Relaxed structures: CaMoO4

In CaMoO4, one Ca atom in 8 was replaced by V or Te. All runs used one cell of 48 atoms, in which the atoms and the lattice relaxed.

CaMoO4 (I41/a), relaxed in r2SCANh:
{"group": "I4_1/a", "origin": 2, "cell": {"a": 5.217, "c": 11.364}, "sites": [["Ca", "4b", 0, 0.25, 0.625], ["Mo", "4a", 0, 0.25, 0.125], ["O", "16f", 0.15, 0.0081, 0.2095]]}

V substituting for Ca in CaMoO4 (I41/a), 1 in 8, spin-polarized, relaxed in r2SCAN:
48
Lattice="-5.1921 5.2017 -0.0483 5.1855 5.1951 0.0229 -0.074 -5.1708 -11.354" pbc="T T T"
Ca -0.088 0.042 -11.349
Mo 2.463 2.654 -11.279
O -1.348 3.4 -10.47
O 1.251 -3.392 -10.374
O -1.47 -1.705 -10.344
O 1.137 1.902 -10.322
O 1.305 -0.791 -9.522
O 3.735 0.848 -9.508
O -1.401 0.915 -9.46
O 1.17 4.392 -9.406
V -0.216 2.716 -8.935
Ca -0.052 -2.589 -8.506
Mo -2.66 -0.002 -8.549
Mo 2.563 -0.038 -8.508
O -1.722 3.822 -7.762
O -1.831 -1.234 -7.586
O -3.424 1.237 -7.559
O 1.782 1.181 -7.507
O 0.837 -1.275 -6.69
O -0.78 1.26 -6.666
O -0.826 6.431 -6.708
O 0.779 3.939 -6.628
Mo 0.022 0.006 -5.73
Ca -2.556 2.603 -5.747
Ca 2.557 2.592 -5.696
Mo -0.005 5.208 -5.701
O -1.244 -0.788 -4.766
O -1.282 4.405 -4.753
O 1.244 0.8 -4.71
O 1.246 6.019 -4.723
O -1.284 7.012 -3.851
O -1.287 1.826 -3.799
O -3.916 3.394 -3.845
O 1.256 3.407 -3.801
Ca -2.616 5.2 -2.897
Ca 2.581 5.215 -2.864
Mo -0.015 7.8 -2.889
Mo -0.017 2.617 -2.85
O 0.757 1.354 -1.866
O -0.802 3.877 -1.878
O 4.391 3.873 -1.884
O 0.751 6.549 -1.886
O 1.8 3.863 -0.954
O -1.849 6.529 -0.995
O -3.402 3.881 -0.946
O 3.31 6.558 -0.89
Ca -0.025 0.027 -0.017
Mo 2.571 2.597 0.01

V substituting for Ca in CaMoO4 (I41/a), 1 in 8, spin-polarized, relaxed in PBEsol:
48
Lattice="-5.1707 5.1752 -0.0679 5.1543 5.1588 0.0379 -0.1073 -5.1343 -11.2717" pbc="T T T"
Ca -0.138 0.056 -11.264
Mo 2.394 2.655 -11.179
O -1.374 3.384 -10.414
O -3.977 1.771 -10.347
O -1.536 -1.634 -10.234
O 1.053 1.903 -10.222
O 1.267 -0.799 -9.467
O 3.657 0.86 -9.439
O -1.424 0.966 -9.396
O 1.061 4.323 -9.301
V -0.292 2.711 -8.947
Mo -2.686 -0.018 -8.518
Ca -0.078 -2.576 -8.442
Mo 2.521 -0.061 -8.43
O -1.698 3.753 -7.767
O -1.833 -1.221 -7.536
O -3.431 1.22 -7.512
O 1.752 1.145 -7.401
O 0.86 -1.277 -6.67
O -0.849 6.381 -6.681
O -0.776 1.273 -6.639
O 0.765 3.908 -6.563
Mo 0.037 0.017 -5.714
Ca -2.542 2.582 -5.723
Ca 2.536 2.581 -5.645
Mo -0.014 5.183 -5.647
O -1.23 -0.778 -4.751
O 1.234 0.809 -4.66
O -1.296 4.371 -4.71
O 1.237 6.004 -4.671
O -1.289 6.965 -3.851
O -1.292 1.815 -3.775
O -3.893 3.39 -3.845
O 1.244 3.408 -3.774
Ca -2.617 5.174 -2.887
Mo -0.024 7.754 -2.88
Mo -0.027 2.61 -2.823
Ca 2.561 5.188 -2.835
O 4.351 3.855 -1.862
O 0.741 6.512 -1.861
O 0.753 1.353 -1.833
O -0.824 3.861 -1.846
O 1.768 3.849 -0.95
O -1.849 6.484 -1.01
O -3.414 3.874 -0.949
O 3.284 6.519 -0.864
Mo 2.531 2.572 0.012
Ca 5.114 5.19 0.019

V substituting for Ca in CaMoO4 (I41/a), 1 in 8, spin-polarized, relaxed in HSE06:
48
Lattice="-5.2136 5.2241 -0.0583 5.1996 5.2099 0.0224 -0.0803 -5.178 -11.4616" pbc="T T T"
Ca -0.101 0.053 -11.464
Mo 2.455 2.679 -11.399
O -1.392 3.428 -10.612
O 1.244 -3.35 -10.502
O -1.483 -1.733 -10.477
O 1.144 1.932 -10.446
O 1.295 -0.757 -9.591
O 3.755 0.834 -9.582
O -1.432 0.9 -9.563
O 1.186 4.456 -9.509
V -0.242 2.755 -9.052
Ca -0.055 -2.589 -8.58
Mo -2.671 0.01 -8.637
Mo 2.576 -0.04 -8.603
O -1.764 3.849 -7.86
O -1.865 -1.232 -7.693
O -3.41 1.248 -7.653
O 1.849 1.152 -7.565
O 0.801 -1.286 -6.72
O -0.765 1.242 -6.697
O 0.767 3.978 -6.668
O -0.788 6.469 -6.746
Mo 0.017 -0.005 -5.766
Ca -2.565 2.616 -5.807
Ca 2.559 2.599 -5.748
Mo -0.007 5.237 -5.748
O -1.253 -0.777 -4.813
O 1.243 0.778 -4.763
O -1.291 4.447 -4.821
O 1.244 6.022 -4.773
O -3.943 3.391 -3.869
O -1.29 7.057 -3.877
O -1.292 1.857 -3.822
O 1.247 3.396 -3.824
Mo -0.025 2.628 -2.878
Ca -2.632 5.222 -2.943
Ca 2.579 5.235 -2.902
Mo -0.027 7.831 -2.921
O 0.727 1.366 -1.901
O -0.792 3.891 -1.92
O 4.416 3.88 -1.917
O 0.719 6.583 -1.922
O 1.812 3.873 -0.961
O -1.894 6.568 -1.009
O -3.401 3.896 -0.946
O 3.287 6.591 -0.891
Ca -0.029 0.039 -0.026
Mo 2.57 2.613 -0.005

V substituting for Ca in CaMoO4 (I41/a), 1 in 8, spin-polarized, relaxed in r2SCANh:
48
Lattice="-5.1847 5.1941 -0.0444 5.1809 5.1903 0.0204 -0.0684 -5.1661 -11.3416" pbc="T T T"
Ca -0.08 0.038 -11.338
Mo 2.472 2.647 -11.272
O -1.349 3.398 -10.459
O 1.259 -3.376 -10.371
O -1.455 -1.721 -10.343
O 1.159 1.893 -10.32
O 1.309 -0.786 -9.507
O 3.741 0.839 -9.493
O -1.401 0.895 -9.452
O 1.196 4.399 -9.407
V -0.201 2.709 -8.901
Ca -0.047 -2.586 -8.496
Mo -2.65 -0.001 -8.533
Mo 2.564 -0.034 -8.502
O -1.731 3.833 -7.735
O -1.828 -1.232 -7.578
O -3.413 1.236 -7.552
O 1.789 1.181 -7.506
O 0.827 -1.27 -6.675
O -0.778 1.25 -6.652
O -0.815 6.426 -6.691
O 0.781 3.942 -6.622
Mo 0.018 0.003 -5.717
Ca -2.555 2.601 -5.736
Ca 2.557 2.589 -5.691
Mo -0.002 5.201 -5.694
O -1.242 -0.787 -4.756
O 1.241 0.794 -4.708
O -1.273 4.403 -4.749
O 1.243 6.006 -4.719
O -1.281 1.826 -3.793
O -3.914 3.385 -3.836
O 1.253 3.397 -3.796
O -1.277 7.005 -3.84
Ca -2.61 5.192 -2.892
Ca 2.581 5.208 -2.862
Mo -0.012 7.79 -2.885
Mo -0.015 2.612 -2.848
O 0.753 1.353 -1.87
O -0.794 3.868 -1.881
O 4.392 3.864 -1.886
O 0.75 6.543 -1.887
O 1.804 3.853 -0.954
O -1.848 6.527 -0.99
O -3.39 3.869 -0.943
O 3.308 6.553 -0.893
Ca -0.022 0.026 -0.017
Mo 2.573 2.596 0.009

Te substituting for Ca in CaMoO4 (I41/a), 1 in 8, spin-polarized, relaxed in r2SCAN:
48
Lattice="-5.2257 5.3509 0.0224 5.1011 5.2255 -0.0078 0.0948 -5.3041 -11.3535" pbc="T T T"
Ca 0.053 -0.068 -11.294
Mo -2.501 2.584 -11.248
O -1.18 -1.83 -10.429
O -3.815 1.835 -10.367
O 1.205 1.91 -10.404
O -1.093 3.462 -10.323
O 1.455 -0.865 -9.469
O -1.3 0.984 -9.519
O 3.859 0.733 -9.436
O 1.25 4.391 -9.398
Te 0.206 2.746 -8.956
Ca 0.007 -2.644 -8.537
Mo 2.631 -0.031 -8.429
Mo -2.468 0.116 -8.298
O -1.739 -1.355 -7.574
O 1.742 1.262 -7.558
O -3.46 1.4 -7.551
O -1.795 4.067 -7.443
O -0.991 1.079 -6.739
O 0.813 -1.303 -6.638
O 0.824 4.087 -6.559
O -0.909 6.56 -6.599
Mo -0.047 -0.053 -5.723
Ca 2.531 2.608 -5.685
Ca -2.623 2.664 -5.679
Mo -0.075 5.305 -5.645
O 1.166 0.823 -4.766
O -1.251 -0.84 -4.688
O -1.297 4.475 -4.648
O 1.151 6.11 -4.644
O -1.313 1.826 -3.829
O -3.954 3.504 -3.796
O -1.365 7.13 -3.759
O 1.195 3.442 -3.733
Ca -2.684 5.316 -2.859
Mo -0.074 2.608 -2.83
Ca 2.53 5.245 -2.805
Mo -0.091 7.929 -2.813
O 0.751 1.334 -1.926
O 4.33 3.836 -1.879
O -0.91 3.803 -1.78
O 0.719 6.674 -1.834
O -3.453 4.092 -0.959
O 3.295 6.511 -0.913
O -1.887 6.668 -0.931
O 1.842 3.816 -0.836
Mo -2.543 2.767 -0.169
Ca 0.012 0.068 -0.024

Te substituting for Ca in CaMoO4 (I41/a), 1 in 8, spin-polarized, relaxed in HSE06 (doubtful):
48
Lattice="-5.2411 5.3622 0.0365 5.1233 5.2436 -0.0092 0.108 -5.3321 -11.4417" pbc="T T T"
Ca 0.093 -0.076 -11.345
Mo -2.46 2.523 -11.248
O -1.145 -1.844 -10.514
O 1.275 1.944 -10.482
O -3.822 1.819 -10.436
O -1.027 3.473 -10.397
O -1.323 1.037 -9.629
O 1.475 -0.862 -9.517
O 3.892 0.708 -9.484
O 1.276 4.431 -9.454
Te 0.286 2.804 -9.087
Ca 0.003 -2.672 -8.604
Mo 2.657 -0.038 -8.495
Mo -2.426 0.147 -8.355
O -1.771 -1.354 -7.662
O 1.798 1.242 -7.619
O -3.441 1.387 -7.607
O -1.826 4.079 -7.486
O -0.98 1.043 -6.832
O 0.781 -1.33 -6.668
O -0.871 6.559 -6.609
O 0.789 4.078 -6.546
Mo -0.057 -0.067 -5.788
Ca 2.54 2.605 -5.743
Ca -2.636 2.666 -5.713
Mo -0.074 5.305 -5.649
O -1.266 -0.824 -4.761
O 1.143 0.807 -4.842
O -1.307 4.502 -4.661
O 1.156 6.099 -4.667
O -1.318 1.845 -3.845
O -3.971 3.481 -3.807
O -1.372 7.163 -3.769
O 1.179 3.435 -3.71
Ca -2.709 5.326 -2.882
Mo -0.088 2.599 -2.839
Ca 2.55 5.252 -2.822
Mo -0.087 7.936 -2.838
O 0.724 1.315 -1.976
O 4.383 3.842 -1.94
O 0.69 6.682 -1.857
O -0.906 3.766 -1.754
O -3.441 4.108 -0.951
O 3.295 6.527 -0.917
O -1.918 6.683 -0.902
O 1.939 3.774 -0.763
Mo -2.498 2.803 -0.202
Ca 0.005 0.077 -0.044

Te substituting for Ca in CaMoO4 (I41/a), 1 in 8, spin-polarized, relaxed in r2SCANh:
48
Lattice="-5.2172 5.3459 0.023 5.0929 5.2207 -0.0023 0.0891 -5.3058 -11.3357" pbc="T T T"
Ca 0.054 -0.067 -11.26
Mo -2.497 2.563 -11.202
O -1.173 -1.831 -10.411
O 1.215 1.915 -10.381
O -3.818 1.823 -10.349
O -1.083 3.46 -10.299
O 1.463 -0.875 -9.451
O -1.309 0.999 -9.518
O 3.853 0.721 -9.408
O 1.24 4.391 -9.374
Te 0.223 2.756 -8.969
Ca -0.004 -2.647 -8.524
Mo 2.629 -0.04 -8.411
Mo -2.457 0.123 -8.279
O -1.747 -1.354 -7.567
O 1.746 1.242 -7.541
O -3.454 1.397 -7.541
O -1.796 4.063 -7.423
O -0.994 1.065 -6.738
O 0.802 -1.306 -6.624
O -0.905 6.548 -6.574
O 0.815 4.086 -6.529
Mo -0.054 -0.059 -5.72
Ca 2.521 2.6 -5.675
Ca -2.623 2.66 -5.67
Mo -0.079 5.297 -5.622
O 1.15 0.816 -4.766
O -1.254 -0.839 -4.689
O -1.298 4.47 -4.629
O 1.142 6.1 -4.627
O -1.315 1.822 -3.822
O -3.954 3.494 -3.791
O 1.176 3.436 -3.71
O -1.368 7.124 -3.747
Ca -2.689 5.31 -2.856
Mo -0.087 2.597 -2.82
Ca 2.523 5.233 -2.795
Mo -0.094 7.917 -2.807
O 0.739 1.325 -1.935
O 4.325 3.825 -1.881
O -0.926 3.776 -1.755
O 0.707 6.665 -1.829
O -3.452 4.093 -0.96
O 3.288 6.497 -0.912
O -1.898 6.669 -0.921
O 1.856 3.789 -0.815
Mo -2.513 2.782 -0.199
Ca 0.007 0.07 -0.029
